Relaxed structures: Hf3Zr3N4O6

The amount of C in Hf3Zr3N4O6 was varied, by putting it in place of one N atom (site 4 of 4) in cells of 32 and 16 atoms. In each cell the atoms and the lattice relaxed.

Hf3Zr3N4O6 (Cm), relaxed in PBE (VASP):
{"group": "Cm", "cell": {"a": 10.547, "b": 4.066, "c": 10.645, "beta": 90.18}, "sites": [["Hf", "2a", 0.1389, 0, 0.5626], ["Hf", "2a", 0.1411, 0, 0.9414], ["Hf", "2a", 0.3528, 0.5, 0.0614], ["N", "2a", 0.196, 0.5, 0.9201], ["N", "2a", 0.2008, 0.5, 0.5735], ["N", "2a", 0.265, 0.5, 0.2539], ["N", "2a", 0.2985, 0, 0.0725], ["O", "2a", 0.043, 0, 0.1145], ["O", "2a", 0.0482, 0, 0.3891], ["O", "2a", 0.2411, 0, 0.7481], ["O", "2a", 0.3059, 0, 0.4293], ["O", "2a", 0.4543, 0.5, 0.8847], ["O", "2a", 0.4591, 0.5, 0.62], ["Zr", "2a", 0.193, 0, 0.2424], ["Zr", "2a", 0.3062, 0.5, 0.7521], ["Zr", "2a", 0.3557, 0.5, 0.4344]]}

C substituting for N (site 4 of 4) in Hf3Zr3N4O6 (Cm), 12.5% C, spin-polarized, relaxed in PBE (VASP):
32
Lattice="5.2906 2.0459 0.0179 -5.2836 6.1196 0.015 -0.049 4.1256 10.6515" pbc="T T T"
Hf 3.807 2.068 0.622
Hf -1.485 4.102 0.65
N 3.239 4.112 0.888
N -2.094 6.153 0.859
O -4.812 6.069 1.244
O 0.481 4.158 1.259
O -2.553 4.109 2.69
Zr 2.051 4.105 2.664
Zr -3.254 6.15 2.661
O -2.568 8.183 2.718
O 0.42 4.1 4.059
O 0.417 8.198 4.074
N 3.154 4.104 4.557
N -2.138 6.137 4.556
Hf -1.484 4.099 4.664
Hf -1.487 8.177 4.678
Zr 1.507 4.101 6.031
O 2.03 6.141 6.085
O -3.253 8.174 6.085
Zr 1.507 8.179 6.054
O -0.532 4.086 6.51
O -0.531 8.162 6.527
N 2.47 4.085 7.936
N 2.442 8.184 7.982
Zr 3.219 6.132 8.091
Zr -2.059 8.191 8.077
O 4.798 6.125 9.439
O -0.499 8.26 9.457
C 2.014 6.163 9.9
N -3.17 8.2 9.89
Hf 1.496 8.261 10.037
Hf -3.794 10.187 10.004
